Relaxed structures: Tc

Films of Tc with (001) faces were cut to different thicknesses. Each has the bulk's composition, and bare surfaces. The in-plane lattice was held at the bulk's, and all atoms relaxed.

The (001) surface of Tc (Fm-3m), 3.9 Å film, relaxed in PBE (VASP):
2
Lattice="2.7353 0 0 0 2.7353 0 0 0 14.9352" pbc="T T F"
Tc 1.368 1.368 6.691
Tc 0 0 8.245

The (001) surface of Tc (Fm-3m), 9.7 Å film, relaxed in PBE (VASP):
5
Lattice="2.7353 0 0 0 2.7353 0 0 0 20.7409" pbc="T T F"
Tc 1.368 1.368 6.61
Tc 0 0 8.39
Tc 1.368 1.368 10.37
Tc 0 0 12.351
Tc 1.368 1.368 14.131

The (001) surface of Tc (Fm-3m), 15.5 Å film, relaxed in PBE (VASP):
8
Lattice="2.7353 0 0 0 2.7353 0 0 0 26.5466" pbc="T T F"
Tc 1.368 1.368 6.618
Tc 0 0 8.392
Tc 1.368 1.368 10.376
Tc 0 0 12.311
Tc 1.368 1.368 14.236
Tc 0 0 16.171
Tc 1.368 1.368 18.154
Tc 0 0 19.929

The (001) surface of Tc (Fm-3m), 21.3 Å film, relaxed in PBE (VASP):
11
Lattice="2.7353 0 0 0 2.7353 0 0 0 32.3522" pbc="T T F"
Tc 1.368 1.368 6.618
Tc 0 0 8.394
Tc 1.368 1.368 10.378
Tc 0 0 12.307
Tc 1.368 1.368 14.235
Tc 0 0 16.176
Tc 1.368 1.368 18.117
Tc 0 0 20.045
Tc 1.368 1.368 21.974
Tc 0 0 23.958
Tc 1.368 1.368 25.735
